Relaxed structures: Au3Cu3Sn5Bi

Biaxial strain was applied to Au3Cu3Sn5Bi in the (0001) plane. Positive strain is tensile. The atoms and the rest of the lattice relaxed, so that the only stress is the imposed one.

Au3Cu3Sn5Bi (P3m1), relaxed in PBEsol (VASP):
{"group": "P3m1", "cell": {"a": 4.273, "c": 15.813}, "sites": [["Au", "1b", "1/3", "2/3", 0.4893], ["Au", "1b", "1/3", "2/3", 0.6673], ["Au", "1b", "1/3", "2/3", 0.8455], ["Bi", "1a", 0, 0, 0.2439], ["Cu", "1b", "1/3", "2/3", 0.0095], ["Cu", "1b", "1/3", "2/3", 0.1633], ["Cu", "1b", "1/3", "2/3", 0.3249], ["Sn", "1a", 0, 0, 0.5784], ["Sn", "1a", 0, 0, 0.9342], ["Sn", "1c", "2/3", "1/3", 0.0855], ["Sn", "1c", "2/3", "1/3", 0.4018], ["Sn", "1c", "2/3", "1/3", 0.7563]]}

Au3Cu3Sn5Bi (P3m1), +0.8% biaxial strain in the (0001) plane, relaxed in r2SCAN (VASP):
{"group": "P3m1", "cell": {"a": 4.331, "c": 15.874}, "sites": [["Au", "1b", "1/3", "2/3", 0.4889], ["Au", "1b", "1/3", "2/3", 0.6673], ["Au", "1b", "1/3", "2/3", 0.8458], ["Bi", "1a", 0, 0, 0.2439], ["Cu", "1b", "1/3", "2/3", 0.0098], ["Cu", "1b", "1/3", "2/3", 0.1633], ["Cu", "1b", "1/3", "2/3", 0.3247], ["Sn", "1a", 0, 0, 0.5785], ["Sn", "1a", 0, 0, 0.9344], ["Sn", "1c", "2/3", "1/3", 0.0851], ["Sn", "1c", "2/3", "1/3", 0.4019], ["Sn", "1c", "2/3", "1/3", 0.7564]]}

Au3Cu3Sn5Bi (P3m1), +0.8% biaxial strain in the (0001) plane, relaxed in PBEsol (VASP):
{"group": "P3m1", "cell": {"a": 4.307, "c": 15.723}, "sites": [["Au", "1b", "1/3", "2/3", 0.4893], ["Au", "1b", "1/3", "2/3", 0.6672], ["Au", "1b", "1/3", "2/3", 0.8454], ["Bi", "1a", 0, 0, 0.2439], ["Cu", "1b", "1/3", "2/3", 0.0096], ["Cu", "1b", "1/3", "2/3", 0.1636], ["Cu", "1b", "1/3", "2/3", 0.3247], ["Sn", "1a", 0, 0, 0.5784], ["Sn", "1a", 0, 0, 0.9341], ["Sn", "1c", "2/3", "1/3", 0.0857], ["Sn", "1c", "2/3", "1/3", 0.4018], ["Sn", "1c", "2/3", "1/3", 0.7563]]}

Au3Cu3Sn5Bi (P3m1), +1.6% biaxial strain in the (0001) plane, relaxed in r2SCAN (VASP):
{"group": "P3m1", "cell": {"a": 4.366, "c": 15.794}, "sites": [["Au", "1b", "1/3", "2/3", 0.4889], ["Au", "1b", "1/3", "2/3", 0.6672], ["Au", "1b", "1/3", "2/3", 0.8457], ["Bi", "1a", 0, 0, 0.244], ["Cu", "1b", "1/3", "2/3", 0.0098], ["Cu", "1b", "1/3", "2/3", 0.1636], ["Cu", "1b", "1/3", "2/3", 0.3245], ["Sn", "1a", 0, 0, 0.5785], ["Sn", "1a", 0, 0, 0.9341], ["Sn", "1c", "2/3", "1/3", 0.0852], ["Sn", "1c", "2/3", "1/3", 0.4019], ["Sn", "1c", "2/3", "1/3", 0.7564]]}

Au3Cu3Sn5Bi (P3m1), +1.6% biaxial strain in the (0001) plane, relaxed in PBEsol (VASP):
{"group": "P3m1", "cell": {"a": 4.342, "c": 15.643}, "sites": [["Au", "1b", "1/3", "2/3", 0.4893], ["Au", "1b", "1/3", "2/3", 0.6672], ["Au", "1b", "1/3", "2/3", 0.8452], ["Bi", "1a", 0, 0, 0.244], ["Cu", "1b", "1/3", "2/3", 0.0096], ["Cu", "1b", "1/3", "2/3", 0.1639], ["Cu", "1b", "1/3", "2/3", 0.3246], ["Sn", "1a", 0, 0, 0.5783], ["Sn", "1a", 0, 0, 0.9338], ["Sn", "1c", "2/3", "1/3", 0.0859], ["Sn", "1c", "2/3", "1/3", 0.4019], ["Sn", "1c", "2/3", "1/3", 0.7564]]}

Au3Cu3Sn5Bi (P3m1), +2.4% biaxial strain in the (0001) plane, relaxed in r2SCAN (VASP):
{"group": "P3m1", "cell": {"a": 4.4, "c": 15.721}, "sites": [["Au", "1b", "1/3", "2/3", 0.4889], ["Au", "1b", "1/3", "2/3", 0.6672], ["Au", "1b", "1/3", "2/3", 0.8456], ["Bi", "1a", 0, 0, 0.2441], ["Cu", "1b", "1/3", "2/3", 0.0098], ["Cu", "1b", "1/3", "2/3", 0.1639], ["Cu", "1b", "1/3", "2/3", 0.3244], ["Sn", "1a", 0, 0, 0.5785], ["Sn", "1a", 0, 0, 0.9338], ["Sn", "1c", "2/3", "1/3", 0.0854], ["Sn", "1c", "2/3", "1/3", 0.402], ["Sn", "1c", "2/3", "1/3", 0.7565]]}

Au3Cu3Sn5Bi (P3m1), +2.4% biaxial strain in the (0001) plane, relaxed in PBEsol (VASP):
{"group": "P3m1", "cell": {"a": 4.376, "c": 15.571}, "sites": [["Au", "1b", "1/3", "2/3", 0.4893], ["Au", "1b", "1/3", "2/3", 0.6671], ["Au", "1b", "1/3", "2/3", 0.8451], ["Bi", "1a", 0, 0, 0.244], ["Cu", "1b", "1/3", "2/3", 0.0096], ["Cu", "1b", "1/3", "2/3", 0.1641], ["Cu", "1b", "1/3", "2/3", 0.3245], ["Sn", "1a", 0, 0, 0.5782], ["Sn", "1a", 0, 0, 0.9336], ["Sn", "1c", "2/3", "1/3", 0.0861], ["Sn", "1c", "2/3", "1/3", 0.402], ["Sn", "1c", "2/3", "1/3", 0.7564]]}

Au3Cu3Sn5Bi (P3m1), +2.4% biaxial strain in the (0001) plane, other dimensions held, relaxed in r2SCAN (VASP):
{"group": "P3m1", "cell": {"a": 4.4, "c": 15.963}, "sites": [["Au", "1b", "1/3", "2/3", 0.489], ["Au", "1b", "1/3", "2/3", 0.6672], ["Au", "1b", "1/3", "2/3", 0.8457], ["Bi", "1a", 0, 0, 0.2442], ["Cu", "1b", "1/3", "2/3", 0.0096], ["Cu", "1b", "1/3", "2/3", 0.1634], ["Cu", "1b", "1/3", "2/3", 0.3249], ["Sn", "1a", 0, 0, 0.5786], ["Sn", "1a", 0, 0, 0.9336], ["Sn", "1c", "2/3", "1/3", 0.0853], ["Sn", "1c", "2/3", "1/3", 0.4024], ["Sn", "1c", "2/3", "1/3", 0.7562]]}

Au3Cu3Sn5Bi (P3m1), +2.4% biaxial strain in the (0001) plane, other dimensions held, relaxed in PBEsol (VASP):
{"group": "P3m1", "cell": {"a": 4.376, "c": 15.812}, "sites": [["Au", "1b", "1/3", "2/3", 0.4894], ["Au", "1b", "1/3", "2/3", 0.6671], ["Au", "1b", "1/3", "2/3", 0.8452], ["Bi", "1a", 0, 0, 0.2442], ["Cu", "1b", "1/3", "2/3", 0.0093], ["Cu", "1b", "1/3", "2/3", 0.1637], ["Cu", "1b", "1/3", "2/3", 0.3249], ["Sn", "1a", 0, 0, 0.5785], ["Sn", "1a", 0, 0, 0.9333], ["Sn", "1c", "2/3", "1/3", 0.0859], ["Sn", "1c", "2/3", "1/3", 0.4024], ["Sn", "1c", "2/3", "1/3", 0.7562]]}
